Computed properties of TiNi6Ge (P4/mmm)

The starting structure is a calculated one, made by putting other elements into a structure from the Materials Project or the Crystallography Open Database and relaxing it with the learned potential PET-OMat.

Method
Structure relaxed by r2SCAN in our DFT code. Relaxed separately: the hybrid HSE06 (our DFT code), PBEsol (our DFT code) and the machine-learned potential PET-OMat-S.

Computing times, on virtual CPUs of a shared AMD EPYC server
Method | k-points | One run
r2SCAN (our DFT code) | 11×11×5 | 43 s on 1 CPU
PBEsol (our DFT code) | 11×11×5 | 33 s on 1 CPU
r2SCAN+rVV10 (our DFT code) | 11×11×5 | 30 s on 1 CPU
rMS-RPBEl (VASP) | 11×11×5 | not given
HSE06 (our DFT code) | 9×9×4 | 82 s on 6 CPUs
PET-OMat-S | n/a | under 1 s on 1 CPU
One run is the wall time to compute the 8-atom cell from scratch, at fixed geometry with those k-points, plus any analysis of its bands, orbitals and charges, which differs between methods.

The properties listed below are for a state with no moment on Ni. HSE06 tends to make a metal's bands too wide and its moments too large, so a GGA is often nearer to measurement. The density of states is a broadened average over interpolated bands, and can be 20% or more from the value at the Fermi level itself.

Structure
Tetragonal, P4/mmm (No. 123), with a = 3.560 Å, c = 7.069 Å
Ti 1a (0, 0, 0)
Ni 1c (1/2, 1/2, 0), 1d (1/2, 1/2, 1/2), 4i (0, 1/2, 0.252)
Ge 1b (0, 0, 1/2)

Stability
At 0 K, PBEsol finds no imaginary vibration at the zone centre.

Properties
Formation energy (eV/atom): r2SCAN gives −0.354, HSE06 gives −0.340, PBEsol gives −0.428, PET-OMat-S gives −0.384
Volume per atom (Å³): r2SCAN gives 11.20, HSE06 gives 11.15, PBEsol gives 11.10, PET-OMat-S gives 11.51
Bulk modulus (GPa): r2SCAN gives 214, HSE06 gives 212, PBEsol gives 217, PET-OMat-S gives 191
Density of states at E_F (states/eV per atom): r2SCAN gives 0.45, HSE06 gives 0.19, PBEsol gives 0.44
Shear modulus (GPa): r2SCAN gives 100, HSE06 gives 102, PBEsol gives 103, PET-OMat-S gives 89
Debye temperature from elasticity (K): r2SCAN gives 502, HSE06 gives 506, PBEsol gives 508, PET-OMat-S gives 477

It has no band gap in r2SCAN, and the states at the Fermi level are mainly Ni d. It has none in HSE06 either.